Crystal record: Cr4Tl13Sb4 (I-4m2)

The starting structure is that of Cr4Al13Si4 (F-43m), with Al replaced by Tl, and Si replaced by Sb.

Method
VASP relaxed the atoms and the lattice in PBE, with PBE PAW potentials (Cr_pv, Sb, Tl_d), a 520 eV cutoff, Gaussian smearing of 0.1 eV and 4×4×4 k-points along the computed cell's own vectors. The spins are collinear and spin–orbit coupling is left out, so no moment has an orbital part. An atom's moment is the part within a sphere round it, so the atoms' moments needn't add up to the cell's. In a test, such moments on V to Ni lay typically 0.2 to 0.4 μB from measured ordered moments. In a test, a search of spin orders like the one below ended with antiparallel spins for three in four known antiferromagnets, and with parallel ones for seven in eight ferromagnets.

Computing times, on virtual CPUs of a shared Intel Xeon server
Method | k-points | Work | Runs | Total CPU time
PBE (VASP) | 4×4×4 | 1 cell of 21 atoms, relaxed | 10 | 18 h
A total includes any relaxation, mostly from another method's geometry, and further runs for band edges, spin states, other properties or references, whose cells and meshes can differ.

The PBE formation energy is against the pure elements, each relaxed by the same method, and has no fitted corrections. In a test on known compounds, such values lay typically 0.05 eV per atom from measured enthalpies, and over 0.18 in one case of ten.

Structure
The crystal is tetragonal (I-4m2). Its 21-atom cell in JSON:
{"lattice_angstrom": [[0.0, 6.7807, 6.7807], [6.6736, 0.0, 6.7807], [6.6736, 6.7807, 0.0]], "species": ["Cr", "Cr", "Cr", "Cr", "Sb", "Sb", "Sb", "Sb", "Tl", "Tl", "Tl", "Tl", "Tl", "Tl", "Tl", "Tl", "Tl", "Tl", "Tl", "Tl", "Tl"], "fractional": [[0.3383, 0.3211, 0.3211], [0.0195, 0.3211, 0.3211], [0.3211, 0.0195, 0.3383], [0.3211, 0.3383, 0.0195], [0.1546, 0.1194, 0.1194], [0.6066, 0.1194, 0.1194], [0.1194, 0.6066, 0.1546], [0.1194, 0.1546, 0.6066], [0.0, 0.0, 0.0], [0.3216, 0.6784, 0.3216], [0.7022, 0.2978, 0.2978], [0.2978, 0.7022, 0.7022], [0.6784, 0.3216, 0.6784], [0.3216, 0.3216, 0.6784], [0.6784, 0.6784, 0.3216], [0.5529, 0.9471, 0.5529], [0.9309, 0.5691, 0.5691], [0.5691, 0.9309, 0.9309], [0.9471, 0.5529, 0.9471], [0.5529, 0.5529, 0.9471], [0.9471, 0.9471, 0.5529]]}

Spin moments in μB, in the same order of atoms:
PBE: 3.50 3.50 −3.49 −3.49 0.04 0.04 −0.04 −0.04 0.00 0.00 −0.01 0.01 0.00 0.00 0.00 0.00 0.00 0.00 0.00 0.00 0.00

Results
Property | Method and value
Net spin moment of the 21-atom cell | PBE gives 0.00 μB
Formation energy | PBE gives 0.167 eV/atom
Volume | PBE gives 29.22 Å³ per atom

In PBE the state given has antiparallel spins that cancel, and no gap or one of under 0.1 eV. Its spins started with sizes of 3 μB on Cr. The crystal was first relaxed from a start with parallel spins, and two other patterns of signs were then tried at that geometry. The lower lay 95 meV per atom of Cr below the first state, so it was relaxed in its turn and is the one given. The first had parallel spins, with a net moment of 15.00 μB for this cell. An order that wasn't tried may lie lower. The relaxation kept the symmetry of the atoms and their starting spins. Any distortions of under 0.02 Å were then averaged out. The crystal started in the space group F-43m and ended in I-4m2. That change may belong to this one state at 0 K, and need not be seen in a sample.

As the formation energy is positive, the crystal is unstable against its elements in this method.